Relaxed structures: WMoS3Se

One point defect at a time was put into WMoS3Se: Se vacancy; W-on-Se antisite. The perfect cell has 24 atoms. Its lattice was held, and the atoms relaxed.

WMoS3Se (R3m), relaxed in rev-vdW-DF2 (VASP):
{"group": "R3m", "cell": {"a": 3.205, "c": 37.472}, "sites": [["Mo", "3a", 0, 0, 0.499], ["S", "3a", 0, 0, 0.1241], ["S", "3a", 0, 0, 0.2072], ["S", "3a", 0, 0, 0.7114], ["Se", "3a", 0, 0, 0.6237], ["W", "3a", 0, 0, 0.0033]]}

A neutral Se vacancy in WMoS3Se (R3m), 24-atom cell, relaxed in rev-vdW-DF2 (VASP):
{"group": "R3m", "cell": {"a": 6.409, "c": 37.472}, "sites": [["Mo", "3a", 0, 0, 0.9996], ["Mo", "9b", 0.0002, 0.5001, 0.9997], ["S", "3a", 0, 0, 0.2124], ["S", "3a", 0, 0, 0.6248], ["S", "3a", 0, 0, 0.7078], ["S", "9b", 0.0008, 0.5004, 0.7079], ["S", "9b", 0.1667, 0.3334, 0.9581], ["S", "9b", 0.1701, 0.3401, 0.5433], ["Se", "9b", 0.001, 0.5005, 0.1232], ["W", "3a", 0, 0, 0.5026], ["W", "9b", 0.1741, 0.3482, 0.836]]}

A neutral W-on-Se antisite in WMoS3Se (R3m), 24-atom cell, spin-polarized, relaxed in rev-vdW-DF2 (VASP):
{"group": "R3m", "cell": {"a": 6.409, "c": 37.472}, "sites": [["Mo", "3a", 0, 0, 0.0003], ["Mo", "9b", 0.1674, 0.3348, 0.3345], ["S", "3a", 0, 0, 0.2112], ["S", "3a", 0, 0, 0.626], ["S", "3a", 0, 0, 0.7092], ["S", "9b", 0.0013, 0.5007, 0.2098], ["S", "9b", 0.0048, 0.5024, 0.7093], ["S", "9b", 0.1675, 0.3349, 0.9593], ["Se", "9b", 0.0039, 0.502, 0.1216], ["W", "3a", 0, 0, 0.117], ["W", "3a", 0, 0, 0.5021], ["W", "9b", 0.1716, 0.3431, 0.8351]]}
